Relaxed structures: Fe7Co

One point defect at a time was put into Fe7Co: Fe vacancy (site 3 of 4); Fe vacancy (site 4 of 4). The perfect cell has 32 atoms. Its lattice was held, and the atoms relaxed.

Fe7Co (R-3m), spin-polarized, relaxed in r2SCAN:
{"group": "R-3m", "cell": {"a": 4.035, "c": 19.747}, "sites": [["Co", "3b", 0, 0, 0.5], ["Fe", "3a", 0, 0, 0], ["Fe", "6c", 0, 0, 0.1263], ["Fe", "6c", 0, 0, 0.2515], ["Fe", "6c", 0, 0, 0.3763]]}

Fe7Co (R-3m), spin-polarized, relaxed in r2SCAN+rVV10:
{"group": "R-3m", "cell": {"a": 4.02, "c": 19.682}, "sites": [["Co", "3b", 0, 0, 0.5], ["Fe", "3a", 0, 0, 0], ["Fe", "6c", 0, 0, 0.1263], ["Fe", "6c", 0, 0, 0.2515], ["Fe", "6c", 0, 0, 0.3763]]}

A neutral Fe vacancy (site 3 of 4) in Fe7Co (R-3m), 32-atom cell, spin-polarized, relaxed in r2SCAN:
{"group": "R3m", "cell": {"a": 8.07, "c": 19.747}, "sites": [["Co", "3a", 0, 0, 0.0002], ["Co", "9b", 0.1687, 0.3373, 0.3345], ["Fe", "3a", 0, 0, 0.129], ["Fe", "3a", 0, 0, 0.3684], ["Fe", "3a", 0, 0, 0.5], ["Fe", "3a", 0, 0, 0.6257], ["Fe", "3a", 0, 0, 0.751], ["Fe", "3a", 0, 0, 0.8777], ["Fe", "9b", 0.0012, 0.5006, 0.2485], ["Fe", "9b", 0.0015, 0.5008, 0.124], ["Fe", "9b", 0.0062, 0.5031, 0.4985], ["Fe", "9b", 0.0159, 0.508, 0.8782], ["Fe", "9b", 0.167, 0.334, 0.0848], ["Fe", "9b", 0.1686, 0.3371, 0.7066], ["Fe", "9b", 0.1735, 0.347, 0.9576]]}

A neutral Fe vacancy (site 3 of 4) in Fe7Co (R-3m), 32-atom cell, spin-polarized, relaxed in PBEsol:
{"group": "R3m", "cell": {"a": 7.906, "c": 19.384}, "sites": [["Co", "3a", 0, 0, 0.5001], ["Co", "9b", 0.0019, 0.5009, 0.4996], ["Fe", "3a", 0, 0, 0.1288], ["Fe", "3a", 0, 0, 0.3719], ["Fe", "3a", 0, 0, 0.6244], ["Fe", "3a", 0, 0, 0.75], ["Fe", "3a", 0, 0, 0.8754], ["Fe", "3a", 0, 0, 0], ["Fe", "9b", 0.0002, 0.5001, 0.25], ["Fe", "9b", 0.0016, 0.5008, 0.1252], ["Fe", "9b", 0.0099, 0.5049, 0.8761], ["Fe", "9b", 0.1668, 0.3337, 0.0832], ["Fe", "9b", 0.1673, 0.3345, 0.7082], ["Fe", "9b", 0.1675, 0.335, 0.3338], ["Fe", "9b", 0.171, 0.3421, 0.957]]}

A neutral Fe vacancy (site 3 of 4) in Fe7Co (R-3m), 32-atom cell, spin-polarized, relaxed in r2SCAN+rVV10:
{"group": "R3m", "cell": {"a": 8.039, "c": 19.682}, "sites": [["Co", "3a", 0, 0, 0.9998], ["Co", "9b", 0.004, 0.502, 0.9988], ["Fe", "3a", 0, 0, 0.1223], ["Fe", "3a", 0, 0, 0.2491], ["Fe", "3a", 0, 0, 0.3744], ["Fe", "3a", 0, 0, 0.5], ["Fe", "3a", 0, 0, 0.6317], ["Fe", "3a", 0, 0, 0.8711], ["Fe", "9b", 0.0007, 0.5004, 0.2485], ["Fe", "9b", 0.0038, 0.5019, 0.6267], ["Fe", "9b", 0.0136, 0.5068, 0.3757], ["Fe", "9b", 0.1673, 0.3347, 0.0848], ["Fe", "9b", 0.1674, 0.3349, 0.2093], ["Fe", "9b", 0.1697, 0.3393, 0.8348], ["Fe", "9b", 0.1747, 0.3494, 0.4552]]}

A neutral Fe vacancy (site 4 of 4) in Fe7Co (R-3m), 32-atom cell, spin-polarized, relaxed in r2SCAN:
{"group": "R3m", "cell": {"a": 8.07, "c": 19.747}, "sites": [["Co", "3a", 0, 0, 0.0009], ["Co", "9b", 0.0026, 0.5013, 0.0006], ["Fe", "3a", 0, 0, 0.2424], ["Fe", "3a", 0, 0, 0.3737], ["Fe", "3a", 0, 0, 0.4988], ["Fe", "3a", 0, 0, 0.6263], ["Fe", "3a", 0, 0, 0.752], ["Fe", "3a", 0, 0, 0.8758], ["Fe", "9b", 0.001, 0.5005, 0.1238], ["Fe", "9b", 0.0027, 0.5013, 0.3723], ["Fe", "9b", 0.0185, 0.5092, 0.7538], ["Fe", "9b", 0.1668, 0.3335, 0.9593], ["Fe", "9b", 0.1676, 0.3352, 0.5822], ["Fe", "9b", 0.1703, 0.3406, 0.2112], ["Fe", "9b", 0.174, 0.3479, 0.8319]]}

A neutral Fe vacancy (site 4 of 4) in Fe7Co (R-3m), 32-atom cell, spin-polarized, relaxed in PBEsol:
{"group": "R3m", "cell": {"a": 7.906, "c": 19.384}, "sites": [["Co", "3a", 0, 0, 0.9985], ["Co", "9b", 0.167, 0.334, 0.3331], ["Fe", "3a", 0, 0, 0.1243], ["Fe", "3a", 0, 0, 0.2496], ["Fe", "3a", 0, 0, 0.3748], ["Fe", "3a", 0, 0, 0.5005], ["Fe", "3a", 0, 0, 0.6252], ["Fe", "3a", 0, 0, 0.7537], ["Fe", "9b", 0.0001, 0.5001, 0.8751], ["Fe", "9b", 0.0003, 0.5002, 0.6257], ["Fe", "9b", 0.0004, 0.5002, 0.7504], ["Fe", "9b", 0.0009, 0.5005, 0.3748], ["Fe", "9b", 0.0023, 0.5011, 0.1242], ["Fe", "9b", 0.0092, 0.5046, 0.5011], ["Fe", "9b", 0.1715, 0.3431, 0.5817]]}

A neutral Fe vacancy (site 4 of 4) in Fe7Co (R-3m), 32-atom cell, spin-polarized, relaxed in r2SCAN+rVV10:
{"group": "R3m", "cell": {"a": 8.039, "c": 19.682}, "sites": [["Co", "3a", 0, 0, 0.499], ["Co", "9b", 0.168, 0.336, 0.8327], ["Fe", "3a", 0, 0, 0.0012], ["Fe", "3a", 0, 0, 0.1263], ["Fe", "3a", 0, 0, 0.2576], ["Fe", "3a", 0, 0, 0.6241], ["Fe", "3a", 0, 0, 0.7481], ["Fe", "3a", 0, 0, 0.8738], ["Fe", "9b", 0.0001, 0.5, 0.874], ["Fe", "9b", 0.0017, 0.5009, 0.2511], ["Fe", "9b", 0.0071, 0.5036, 0.6222], ["Fe", "9b", 0.0144, 0.5072, 0.0014], ["Fe", "9b", 0.1671, 0.3343, 0.7096], ["Fe", "9b", 0.168, 0.336, 0.461], ["Fe", "9b", 0.1759, 0.3519, 0.0796]]}
